Relaxed structures: LaBiAl2O6

A uniaxial stress strained LaBiAl2O6 along [100]. Positive strain is tensile. The atoms and the rest of the lattice relaxed, so that the only stress is the imposed one.

LaBiAl2O6 (P42/mcm), +0.5% uniaxial strain along [100], relaxed in PBEsol (VASP):
{"group": "Pccm", "cell": {"a": 5.306, "b": 5.335, "c": 7.604}, "sites": [["Al", "2c", 0, 0.5, 0], ["Al", "2d", 0.5, 0, 0], ["Bi", "2h", 0.5, 0.5, 0.25], ["La", "2e", 0, 0, 0.25], ["O", "2f", 0.5, 0, 0.25], ["O", "2g", 0, 0.5, 0.25], ["O", "4q", 0.2102, 0.2102, 0], ["O", "4q", 0.2891, 0.289, 0.5]]}

LaBiAl2O6 (P42/mcm), +1% uniaxial strain along [100], relaxed in PBEsol (VASP):
{"group": "Pccm", "cell": {"a": 5.303, "b": 5.361, "c": 7.591}, "sites": [["Al", "2c", 0, 0.5, 0], ["Al", "2d", 0.5, 0, 0], ["Bi", "2h", 0.5, 0.5, 0.25], ["La", "2e", 0, 0, 0.25], ["O", "2f", 0.5, 0, 0.25], ["O", "2g", 0, 0.5, 0.25], ["O", "4q", 0.2102, 0.2102, 0], ["O", "4q", 0.289, 0.2889, 0.5]]}

LaBiAl2O6 (P42/mcm), +1.5% uniaxial strain along [100], relaxed in PBEsol (VASP):
{"group": "Pccm", "cell": {"a": 5.301, "b": 5.388, "c": 7.577}, "sites": [["Al", "2c", 0, 0.5, 0], ["Al", "2d", 0.5, 0, 0], ["Bi", "2h", 0.5, 0.5, 0.25], ["La", "2e", 0, 0, 0.25], ["O", "2f", 0.5, 0, 0.25], ["O", "2g", 0, 0.5, 0.25], ["O", "4q", 0.2103, 0.2103, 0], ["O", "4q", 0.2889, 0.2888, 0.5]]}

LaBiAl2O6 (P42/mcm), +1.5% uniaxial strain along [100], other dimensions held, relaxed in PBEsol (VASP):
{"group": "Pccm", "cell": {"a": 5.308, "b": 5.388, "c": 7.618}, "sites": [["Al", "2c", 0, 0.5, 0], ["Al", "2d", 0.5, 0, 0], ["Bi", "2h", 0.5, 0.5, 0.25], ["La", "2e", 0, 0, 0.25], ["O", "2f", 0.5, 0, 0.25], ["O", "2g", 0, 0.5, 0.25], ["O", "4q", 0.2094, 0.2094, 0], ["O", "4q", 0.2898, 0.2897, 0.5]]}
